Relaxed structures: TlIn

In TlIn, every Tl atom was replaced by Ga, Hg or Pb. Each began in the structure of TlIn, and the atoms and the lattice relaxed within its symmetry.

TlIn (R-3m), relaxed in PBE (Quantum ESPRESSO):
{"group": "R-3m", "cell": {"a": 3.454, "c": 16.947}, "sites": [["In", "3a", 0, 0, 0], ["Tl", "3b", 0, 0, 0.5]]}

TlIn (R-3m), relaxed in MS2 (VASP):
{"group": "R-3m", "cell": {"a": 3.354, "c": 16.453}, "sites": [["In", "3a", 0, 0, 0], ["Tl", "3b", 0, 0, 0.5]]}

GaIn (R-3m), unstable to distortion according to a learned potential, relaxed in PBE (Quantum ESPRESSO):
{"group": "R-3m", "cell": {"a": 3.365, "c": 14.346}, "sites": [["Ga", "3b", 0, 0, 0.5], ["In", "3a", 0, 0, 0]]}

GaIn (R-3m), unstable to distortion according to a learned potential, relaxed in PBEsol (GPAW):
{"group": "R-3m", "cell": {"a": 3.283, "c": 14.06}, "sites": [["Ga", "3b", 0, 0, 0.5], ["In", "3a", 0, 0, 0]]}

GaIn (R-3m), unstable to distortion according to a learned potential, relaxed in MS2 (VASP):
{"group": "R-3m", "cell": {"a": 3.269, "c": 14.004}, "sites": [["Ga", "3b", 0, 0, 0.5], ["In", "3a", 0, 0, 0]]}

HgIn (R-3m), relaxed in PBE (Quantum ESPRESSO):
{"group": "R-3m", "cell": {"a": 3.723, "c": 13.56}, "sites": [["Hg", "3b", 0, 0, 0.5], ["In", "3a", 0, 0, 0]]}

HgIn (R-3m), relaxed in PBEsol (GPAW):
{"group": "R-3m", "cell": {"a": 3.589, "c": 13.135}, "sites": [["Hg", "3b", 0, 0, 0.5], ["In", "3a", 0, 0, 0]]}

HgIn (R-3m), relaxed in MS2 (VASP):
{"group": "R-3m", "cell": {"a": 3.573, "c": 13.098}, "sites": [["Hg", "3b", 0, 0, 0.5], ["In", "3a", 0, 0, 0]]}

PbIn (R-3m), relaxed in PBEsol (GPAW):
{"group": "R-3m", "cell": {"a": 3.413, "c": 16.525}, "sites": [["In", "3a", 0, 0, 0], ["Pb", "3b", 0, 0, 0.5]]}

PbIn (R-3m), relaxed in MS2 (VASP):
{"group": "R-3m", "cell": {"a": 3.409, "c": 16.504}, "sites": [["In", "3a", 0, 0, 0], ["Pb", "3b", 0, 0, 0.5]]}

HgIn (R-3m), held on the lattice of TlIn, relaxed in PBE (Quantum ESPRESSO):
{"group": "R-3m", "cell": {"a": 3.454, "c": 16.948}, "sites": [["Hg", "3b", 0, 0, 0.5], ["In", "3a", 0, 0, 0]]}

HgIn (R-3m), held on the lattice of TlIn, relaxed in PBEsol (GPAW):
{"group": "R-3m", "cell": {"a": 3.352, "c": 16.426}, "sites": [["Hg", "3b", 0, 0, 0.5], ["In", "3a", 0, 0, 0]]}

HgIn (R-3m), held on the lattice of TlIn, relaxed in MS2 (VASP):
{"group": "R-3m", "cell": {"a": 3.354, "c": 16.459}, "sites": [["Hg", "3b", 0, 0, 0.5], ["In", "3a", 0, 0, 0]]}
